Crystal record: ScAuTe3 (Cmc21)

ScAuTe3 was modelled from ScInTe3 (Cmc21) by replacing In by Au.

Method
We optimised the atoms and lattice with plane-wave r2SCAN+D3(BJ), keeping the symmetry. For comparison we relaxed it with the hybrid HSE06+D3(BJ) and rVV10.

Computing times, on virtual CPUs of a shared AMD EPYC server
Method | k-points | One run
r2SCAN+D3(BJ) | 7×5×7 | 4.2 min on 1 CPU
rVV10 | 7×5×7 | 1.9 min on 1 CPU
r2SCAN+rVV10 | 7×5×7 | 72 s on 2 CPUs
HSE06+D3(BJ) | 7×5×7 | 85 s on 12 CPUs
One run is the wall time to compute the 10-atom cell from scratch, at fixed geometry with those k-points, plus any analysis of its bands, orbitals and charges, which differs between methods.

An atom moved by 0.9 Å as the cell relaxed, so its bonds may not be those that it was built with. HSE06+D3(BJ): In tests on layered crystals, this functional made a layer's own lattice about 1% too small, and put the layers about 3% too close. HSE06+D3(BJ) tends to make a metal's bands too wide and its moments too large, so a GGA is often nearer to measurement. The density of states is a broadened average over interpolated bands, and can be 20% or more from the value at the Fermi level itself.

Structure
The crystal is orthorhombic (Cmc21). Its primitive cell in extended XYZ format, in Å:
10
Lattice="3.9989 0 0 0 0 6.681 1.9994 -10.3102 0" pbc="T T T"
Sc 1.999 -7.016 3.094
Sc 3.999 -3.294 6.434
Au 1.999 -2.247 4.391
Au 3.999 -8.063 1.051
Te 1.999 -9.894 1.337
Te 3.999 -0.416 4.677
Te 1.999 -4.84 5.071
Te 3.999 -5.47 1.731
Te 1.999 -2.278 1.565
Te 3.999 -8.032 4.905

Properties
Method | Formation energy (eV/atom) | Volume per atom (Å³) | Density of states at E_F (states/eV per atom) | Highest phonon at Γ (cm⁻¹)
r2SCAN+D3(BJ) | −0.591 | 27.55 | 0.46 | 234
HSE06+D3(BJ) | −0.583 | 25.91 | 0.31 | n/a
rVV10 | −0.484 | 29.03 | 0.53 | 215

It has no band gap in r2SCAN+D3(BJ), and the states at the Fermi level are mainly Te p. It has none in HSE06+D3(BJ) either.

Stability
At 0 K, r2SCAN+D3(BJ) finds no imaginary vibration at the zone centre.